Crystal record: TiCo4Ge6 (I-42m)

This crystal was modelled from HfCo4Ge6 (I-42m) by replacing Hf by Ti.

Structure relaxed by r2SCAN in the program VASP. Relaxed separately: PBEsol (GPAW) and the machine-learned potential PET-OMat-S.

Computing times, on virtual CPUs of a shared Intel Xeon server
Method | k-points | One run
r2SCAN (VASP) | 7×7×7 | not given
r2SCAN (GPAW) | 7×7×7 | 3.5 min on 8 CPUs
PBEsol (GPAW) | 7×7×7 | 2 min on 4 CPUs
PET-OMat-S | n/a | under 1 s on 1 CPU
One run is the wall time to compute the 11-atom cell from scratch, at fixed geometry with those k-points, plus any analysis of its bands, orbitals and charges, which differs between methods.

The properties listed below are for a state with no moment on Co. The density of states is a broadened average over interpolated bands, and can be 20% or more from the value at the Fermi level itself. A review of the runs doubts the density of states, as the average over energy may be far from the value at the Fermi level itself, and can even change the other way.

{"space_group": "I-42m (No. 121)", "abc_angstrom": [6.096, 6.096, 8.491], "angles": [90, 90, 90], "sites": [["Co", "8i", 0.1879, 0.1879, 0.427], ["Ge", "4c", 0, 0.5, 0], ["Ge", "8i", 0.3446, 0.3446, 0.2119], ["Ti", "2a", 0, 0, 0]]}

Property | r2SCAN | PBEsol | PET-OMat-S
Formation energy (eV/atom) | −0.146 | −0.315 | −0.235
Volume per atom (Å³) | 14.34 | 14.25 | 14.76
Bulk modulus (GPa) | n/a | n/a | 138
Density of states within 0.4 eV of E_F (states/eV per atom) | 0.53 | 0.61 | n/a

It has no band gap in r2SCAN, and the states at the Fermi level are mainly Co d and Ti d.

At 0 K, PET-OMat-S finds no imaginary vibration at the zone centre.